Crystal record: HgZnSeSO8 (Pm)

HgZnSeSO8 was modelled from HgZnSe2O8 (Pm; itself made from HgSeO4 by substitution) by replacing 50% of the Se by S in an ordered pattern.

We optimised the atoms and lattice with plane-wave PBEsol in Quantum ESPRESSO, keeping the symmetry. We then ran the hybrid HSE06 (VASP) and rSCAN (VASP) on the result. For comparison we relaxed it with the machine-learned potential SevenNet-l3i5.

Computing times, on virtual CPUs of a shared server
Method | k-points | One run
PBEsol (Quantum ESPRESSO) | 5×4×5 | 2.6 min on 4 CPUs
rSCAN (VASP) | 5×4×5 | not given
HSE06 (VASP) | 3×2×3 | not given
SevenNet-l3i5 | n/a | 1.4 s on 1 CPU
One run is the wall time to compute the 12-atom cell from scratch, at fixed geometry with those k-points, plus any analysis of its bands, orbitals and charges, which differs between methods.

The HSE06 k-mesh misses a band edge, which was reached by a step of 0.19 eV along the PBEsol bands. Spin-orbit coupling is left out of the properties listed below, though the crystal holds Hg. The formation energy's elemental references include the S8 molecule.

The crystal is monoclinic (Pm). Its primitive cell in extended XYZ format, in Å:
12
Lattice="4.851 0 -0.2488 0 6.3601 0 -0.2513 0 4.8765" pbc="T T T"
O 3.473 3.18 1.006
O 1.369 0 4.048
O 1.632 3.18 4.082
O 3.077 0 1.979
O 3.785 2.021 3.767
O 0.706 1.337 1.734
O 0.706 5.023 1.734
O 3.785 4.339 3.767
Zn 0.249 3.18 2.567
S 3.066 3.18 4.416
Se 1.483 0 2.397
Hg 4.081 0 -0.104

Zn has 6 O at 2.05 to 2.27 Å; Hg has 7 O at 2.26 to 2.58 Å; Se has 4 O at 1.65 to 1.68 Å.

Band gap (eV): PBEsol gives 1.75, HSE06 gives 3.60, rSCAN gives 2.37
Formation energy (eV/atom): PBEsol gives −1.020, SevenNet-l3i5 gives −0.928
Volume per atom (Å³): PBEsol gives 12.50, SevenNet-l3i5 gives 13.31

In PBEsol the gap is indirect; the valence edge is mainly O p.

At 0 K, SevenNet-l3i5 finds it unstable against strain.